Relaxed structures: In2Ga2S3Se3

The amount of Zn in In2Ga2S3Se3 was varied, by putting it in place of one Ga atom (site 2 of 2) in cells of 40 and 20 atoms. In each cell the atoms and the lattice relaxed.

In2Ga2S3Se3 (R3), relaxed in N12 (VASP):
{"group": "R3", "cell": {"a": 6.502, "c": 17.517}, "sites": [["Ga", "3a", 0, 0, 0.1468], ["Ga", "3a", 0, 0, 0.6363], ["In", "3a", 0, 0, 0.3556], ["In", "3a", 0, 0, 0.8634], ["S", "9b", 0.0223, 0.3795, 0.9164], ["Se", "9b", 0.0234, 0.7168, 0.7496]]}

In2Ga2S3Se3 (R3), relaxed in r2SCAN+D3(BJ) (our DFT code):
{"group": "R3", "cell": {"a": 6.527, "c": 17.527}, "sites": [["Ga", "3a", 0, 0, 0.3599], ["Ga", "3a", 0, 0, 0.8509], ["In", "3a", 0, 0, 0.1385], ["In", "3a", 0, 0, 0.6459], ["S", "9b", 0.0451, 0.354, 0.4175], ["Se", "9b", 0.0459, 0.6904, 0.9174]]}

In2Ga2S3Se3 (R3), relaxed in HSE06 (our DFT code):
{"group": "R3", "cell": {"a": 6.545, "c": 17.597}, "sites": [["Ga", "3a", 0, 0, 0.1466], ["Ga", "3a", 0, 0, 0.6382], ["In", "3a", 0, 0, 0.3546], ["In", "3a", 0, 0, 0.8627], ["S", "9b", 0.0221, 0.379, 0.9162], ["Se", "9b", 0.022, 0.714, 0.7498]]}

In2Ga2S3Se3 (R3), relaxed in rev-vdW-DF2 (CP2K):
{"group": "R3", "cell": {"a": 6.642, "c": 17.765}, "sites": [["Ga", "3a", 0, 0, 0.3632], ["Ga", "3a", 0, 0, 0.853], ["In", "3a", 0, 0, 0.1361], ["In", "3a", 0, 0, 0.6439], ["S", "9b", 0.0473, 0.3567, 0.4174], ["Se", "9b", 0.0493, 0.6901, 0.9173]]}

Zn substituting for Ga (site 2 of 2) in In2Ga2S3Se3 (R3), 12.5% Zn, relaxed in r2SCAN (our DFT code):
{"group": "R3", "cell": {"a": 13.056, "c": 17.792}, "sites": [["Ga", "3a", 0, 0, 0.637], ["Ga", "9b", 0.0012, 0.4992, 0.1518], ["Ga", "9b", 0.0032, 0.5011, 0.6396], ["In", "3a", 0, 0, 0.3487], ["In", "3a", 0, 0, 0.8613], ["In", "9b", 0.0025, 0.5031, 0.861], ["In", "9b", 0.165, 0.3334, 0.6881], ["S", "9b", 0.0205, 0.3431, 0.582], ["S", "9b", 0.022, 0.8443, 0.5838], ["S", "9b", 0.1566, 0.6797, 0.583], ["S", "9b", 0.161, 0.1441, 0.249], ["Se", "9b", 0.0217, 0.6764, 0.0838], ["Se", "9b", 0.0269, 0.1803, 0.0796], ["Se", "9b", 0.156, 0.0133, 0.7495], ["Se", "9b", 0.1562, 0.479, 0.0834], ["Zn", "3a", 0, 0, 0.1495]]}

Zn substituting for Ga (site 2 of 2) in In2Ga2S3Se3 (R3), 12.5% Zn, relaxed in PBEsol (our DFT code):
{"group": "R3", "cell": {"a": 12.986, "c": 17.715}, "sites": [["Ga", "3a", 0, 0, 0.6379], ["Ga", "9b", 0.0011, 0.4997, 0.1535], ["Ga", "9b", 0.0023, 0.5015, 0.6397], ["In", "3a", 0, 0, 0.351], ["In", "3a", 0, 0, 0.8615], ["In", "9b", 0.0022, 0.5024, 0.862], ["In", "9b", 0.165, 0.3339, 0.6893], ["S", "9b", 0.022, 0.344, 0.5816], ["S", "9b", 0.0233, 0.8443, 0.583], ["S", "9b", 0.1564, 0.6804, 0.5822], ["S", "9b", 0.1586, 0.1428, 0.2484], ["Se", "9b", 0.0241, 0.6779, 0.0825], ["Se", "9b", 0.0284, 0.1793, 0.0794], ["Se", "9b", 0.1542, 0.4757, 0.0823], ["Se", "9b", 0.1554, 0.0148, 0.7481], ["Zn", "3a", 0, 0, 0.1539]]}

Zn substituting for Ga (site 2 of 2) in In2Ga2S3Se3 (R3), 12.5% Zn, relaxed in N12 (VASP):
{"group": "R3", "cell": {"a": 12.938, "c": 17.712}, "sites": [["Ga", "3a", 0, 0, 0.6337], ["Ga", "9b", 0.0013, 0.4989, 0.1524], ["Ga", "9b", 0.0037, 0.5015, 0.6361], ["In", "3a", 0, 0, 0.3511], ["In", "3a", 0, 0, 0.8621], ["In", "9b", 0.0001, 0.4986, 0.3575], ["In", "9b", 0.0024, 0.5031, 0.8625], ["S", "9b", 0.0211, 0.3427, 0.5822], ["S", "9b", 0.0229, 0.844, 0.5839], ["S", "9b", 0.1572, 0.6809, 0.583], ["S", "9b", 0.1597, 0.1437, 0.2492], ["Se", "9b", 0.0247, 0.678, 0.0832], ["Se", "9b", 0.0292, 0.1814, 0.0791], ["Se", "9b", 0.1549, 0.4758, 0.0828], ["Se", "9b", 0.1549, 0.0149, 0.7488], ["Zn", "3a", 0, 0, 0.1508]]}

Zn substituting for Ga (site 2 of 2) in In2Ga2S3Se3 (R3), 12.5% Zn, relaxed in r2SCAN+D3(BJ) (our DFT code):
{"group": "R3", "cell": {"a": 12.994, "c": 17.675}, "sites": [["Ga", "3a", 0, 0, 0.6381], ["Ga", "9b", 0.0013, 0.4995, 0.1527], ["Ga", "9b", 0.0028, 0.5012, 0.6404], ["In", "3a", 0, 0, 0.349], ["In", "3a", 0, 0, 0.8613], ["In", "9b", 0.0025, 0.5029, 0.8611], ["In", "9b", 0.165, 0.3336, 0.6883], ["S", "9b", 0.0206, 0.3435, 0.5817], ["S", "9b", 0.0221, 0.8444, 0.5835], ["S", "9b", 0.1565, 0.6795, 0.5826], ["S", "9b", 0.161, 0.1441, 0.2486], ["Se", "9b", 0.0219, 0.6763, 0.0833], ["Se", "9b", 0.0269, 0.1796, 0.0795], ["Se", "9b", 0.1558, 0.4788, 0.083], ["Se", "9b", 0.1564, 0.0138, 0.749], ["Zn", "3a", 0, 0, 0.1508]]}

Zn substituting for Ga (site 2 of 2) in In2Ga2S3Se3 (R3), 12.5% Zn, relaxed in HSE06 (our DFT code):
{"group": "R3", "cell": {"a": 13.04, "c": 17.763}, "sites": [["Ga", "3a", 0, 0, 0.6356], ["Ga", "9b", 0.0011, 0.4987, 0.1505], ["Ga", "9b", 0.0039, 0.501, 0.6383], ["In", "3a", 0, 0, 0.3492], ["In", "3a", 0, 0, 0.8628], ["In", "9b", 0.0004, 0.4988, 0.356], ["In", "9b", 0.0025, 0.5033, 0.8621], ["S", "9b", 0.0209, 0.3423, 0.5819], ["S", "9b", 0.0224, 0.844, 0.584], ["S", "9b", 0.1571, 0.6805, 0.5832], ["S", "9b", 0.161, 0.1442, 0.2493], ["Se", "9b", 0.0226, 0.6772, 0.084], ["Se", "9b", 0.0279, 0.1826, 0.0794], ["Se", "9b", 0.1546, 0.013, 0.7497], ["Se", "9b", 0.1568, 0.4785, 0.0833], ["Zn", "3a", 0, 0, 0.1473]]}

Zn substituting for Ga (site 2 of 2) in In2Ga2S3Se3 (R3), 25% Zn, relaxed in r2SCAN (our DFT code):
20
Lattice="-3.2529 5.6342 0 3.2529 5.6342 0 -3.2529 1.8781 -11.9434" pbc="T T T"
In -3.253 5.634 -11.581
Se -1.929 3.6 -10.5
Se -2.153 7.798 -10.5
Se -2.424 11.139 -10.5
Zn 0 7.512 -9.172
In -3.253 9.39 -8.449
S -1.112 5.869 -7.468
S -4.527 7.371 -7.468
S -0.867 9.297 -7.468
Ga -3.253 5.634 -6.493
In 0 7.512 -5.649
Se -2.163 4.012 -4.482
Se 1.303 5.502 -4.482
Se -2.393 7.389 -4.482
Ga 0 3.756 -3.248
In -3.253 5.634 -2.486
S -1.087 2.128 -1.514
S -0.866 5.512 -1.514
S -1.299 9.263 -1.514
Ga 0 7.512 -0.466

Zn substituting for Ga (site 2 of 2) in In2Ga2S3Se3 (R3), 25% Zn, relaxed in PBEsol (our DFT code):
20
Lattice="-3.2331 5.5998 0 3.2331 5.5998 0 -3.2331 1.8666 -11.8744" pbc="T T T"
In -3.233 5.6 -11.474
Se -1.902 3.548 -10.453
Se -2.121 7.778 -10.453
Se -2.443 11.073 -10.453
Zn 0 7.466 -9.082
In -3.233 9.333 -8.387
S -1.099 5.849 -7.44
S -4.516 7.323 -7.44
S -0.851 9.227 -7.44
Ga -3.233 5.6 -6.441
In 0 7.466 -5.596
Se -2.149 4.011 -4.472
Se 1.315 5.455 -4.472
Se -2.399 7.333 -4.472
Ga 0 3.733 -3.203
In -3.233 5.6 -2.457
S -1.072 2.131 -1.511
S -0.852 5.463 -1.511
S -1.309 9.206 -1.511
Ga 0 7.466 -0.475

Zn substituting for Ga (site 2 of 2) in In2Ga2S3Se3 (R3), 25% Zn, relaxed in N12 (VASP):
20
Lattice="-3.2209 5.5787 0 3.2209 5.5787 0 -3.2209 1.8596 -11.8758" pbc="T T T"
In -3.221 5.579 -11.466
Se -1.888 3.537 -10.459
Se -2.12 7.754 -10.459
Se -2.434 11.023 -10.459
Zn 0 7.438 -9.08
In -3.221 9.298 -8.394
S -1.086 5.815 -7.42
S -4.493 7.31 -7.42
S -0.863 9.19 -7.42
Ga -3.221 5.579 -6.517
In 0 7.438 -5.556
Se -2.143 4.005 -4.465
Se 1.319 5.432 -4.465
Se -2.397 7.299 -4.465
Ga 0 3.719 -3.224
In -3.221 5.579 -2.447
S -1.066 2.116 -1.505
S -0.855 5.444 -1.505
S -1.299 9.176 -1.505
Ga 0 7.438 -0.528

Zn substituting for Ga (site 2 of 2) in In2Ga2S3Se3 (R3), 25% Zn, relaxed in r2SCAN+D3(BJ) (our DFT code):
20
Lattice="-3.2375 5.6076 0 3.2375 5.6076 0 -3.2375 1.8692 -11.8664" pbc="T T T"
In -3.238 5.608 -11.497
Se -1.921 3.574 -10.438
Se -2.135 7.764 -10.438
Se -2.419 11.092 -10.438
Zn 0 7.477 -9.098
In -3.238 9.346 -8.389
S -1.111 5.841 -7.427
S -4.503 7.332 -7.427
S -0.861 9.257 -7.427
Ga -3.238 5.608 -6.428
In 0 7.477 -5.615
Se -2.151 3.992 -4.458
Se 1.295 5.474 -4.458
Se -2.382 7.356 -4.458
Ga 0 3.738 -3.216
In -3.238 5.608 -2.469
S -1.083 2.12 -1.509
S -0.86 5.486 -1.509
S -1.294 9.217 -1.509
Ga 0 7.477 -0.459

Zn substituting for Ga (site 2 of 2) in In2Ga2S3Se3 (R3), 25% Zn, relaxed in HSE06 (our DFT code):
20
Lattice="-3.2472 5.6243 0 3.2472 5.6243 0 -3.2472 1.8748 -11.9332" pbc="T T T"
In -3.247 5.624 -11.568
Se -1.886 3.592 -10.496
Se -2.168 7.82 -10.496
Se -2.441 11.086 -10.496
Zn 0 7.499 -9.14
In -3.247 9.374 -8.362
S -1.111 5.859 -7.445
S -4.518 7.357 -7.445
S -0.865 9.282 -7.445
Ga -3.247 5.624 -6.419
In 0 7.499 -5.623
Se -2.184 4.003 -4.471
Se 1.312 5.514 -4.471
Se -2.375 7.356 -4.471
Ga 0 3.75 -3.345
In -3.247 5.624 -2.486
S -1.074 2.134 -1.524
S -0.862 5.487 -1.524
S -1.311 9.251 -1.524
Ga 0 7.499 -0.58
